Crystal record: In4S3Se2Te (Cm)

The starting structure is that of In2Se3 (C2/m), with 1/2 of the Se replaced by S and 1/6 of the Se replaced by Te in one ordered arrangement.

Method
VASP relaxed the cell in rev-vdW-DF2, with PBE PAW potentials (S, Se, In_d, Te), a 450 eV cutoff, Gaussian smearing of 0.1 eV.

Computing times, on virtual CPUs of a shared Intel Xeon server
Method | k-points | One run
rev-vdW-DF2 (VASP) | 9×9×2 | 1.9 min on 8 CPUs
r2SCAN+D3(BJ) (VASP) | 9×9×2 | 5.8 min on 2 CPUs
MVS (VASP) | 9×9×2 | 14 min on 2 CPUs
HSEsol (VASP) | 5×5×1 | 5.9 min on 16 CPUs
HSE06+D3(BJ) (VASP) | 8×8×2 | 23 min on 16 CPUs
One run is the wall time to compute the 10-atom cell from scratch, at fixed geometry with those k-points, plus any analysis of its bands, orbitals and charges, which differs between methods. HSE06+D3(BJ) (VASP) takes its exact exchange from every second k-point along each axis.

The formation energy's elemental references include the S8 molecule. The density of states is a broadened average over interpolated bands, and can be 20% or more from the value at the Fermi level itself.

Properties
Property | rev-vdW-DF2
Formation energy (eV/atom) | −0.494
Volume per atom (Å³) | 25.49
Density of states at E_F (states/eV per atom) | 0.14

It has no band gap in rev-vdW-DF2, and the states at the Fermi level are mainly Te p and In s. It has none in HSE06+D3(BJ) either.

Structure
The crystal is monoclinic (Cm). Its primitive cell in fractional coordinates:
a, b, c = 3.971, 3.971, 18.88 Å; α, β, γ = 90.03°, 90.03°, 58.93°
S 0.9567 0.9567 0.5125
S 0.6757 0.6757 0.6713
S 0.3462 0.3462 0.8247
Se 0.957 0.957 0.9889
Se 0.6811 0.6811 0.1634
In 0.6652 0.6652 0.4223
In 0.3554 0.3554 0.0898
In 0.6753 0.6753 0.887
In 0.3501 0.3501 0.6096
Te 0.3372 0.3372 0.3305